Relaxed structures: FeSe

The amount of P in a sheet of FeSe was varied, by putting it in place of one Se atom in cells of 36, 16 and 8 atoms. In each cell the atoms and the in-plane lattice relaxed.

P substituting for Se in a sheet of FeSe, 5.56% P, relaxed in PBEsol (VASP) (doubtful):
36
Lattice="10.8404 0 0 0 10.8404 0 0 0 15.8078" pbc="T T F"
Se 3.594 1.807 6.523
Se 7.247 1.807 6.523
Se 0 5.4 6.523
Se 3.609 5.416 6.508
Se 7.231 5.416 6.508
Se 3.609 9.038 6.508
Se 7.231 9.038 6.508
Se 0 9.053 6.523
P 0 1.807 6.674
Fe 0 0.022 7.911
Fe 1.785 1.807 7.911
Fe 5.42 1.807 7.893
Fe 9.055 1.807 7.911
Fe 0 3.592 7.911
Fe 3.61 3.615 7.899
Fe 7.23 3.615 7.899
Fe 1.808 5.417 7.899
Fe 5.42 5.418 7.888
Fe 9.032 5.417 7.899
Fe 0 7.227 7.893
Fe 3.611 7.227 7.888
Fe 7.229 7.227 7.888
Fe 1.808 9.037 7.899
Fe 5.42 9.036 7.888
Fe 9.032 9.037 7.899
Fe 3.61 10.839 7.899
Fe 7.23 10.839 7.899
Se 5.42 -0.001 9.278
Se 1.809 3.616 9.297
Se 5.42 3.614 9.278
Se 9.031 3.616 9.297
Se 1.807 7.227 9.278
Se 5.42 7.227 9.268
Se 9.033 7.227 9.278
Se 1.809 10.838 9.297
Se 9.031 10.838 9.297

P substituting for Se in a sheet of FeSe, 25% P, relaxed in PBEsol (VASP) (doubtful):
8
Lattice="-3.5887 3.5887 0 -3.5887 -3.5887 0 0 0 15.8078" pbc="T T F"
Se -3.589 1.794 6.507
P -3.589 -1.794 6.629
Fe -3.589 -3.564 7.878
Fe -5.359 -1.794 7.878
Fe -1.819 -1.794 7.878
Fe -3.589 -0.024 7.878
Se -5.383 0 9.292
Se -1.794 0 9.292
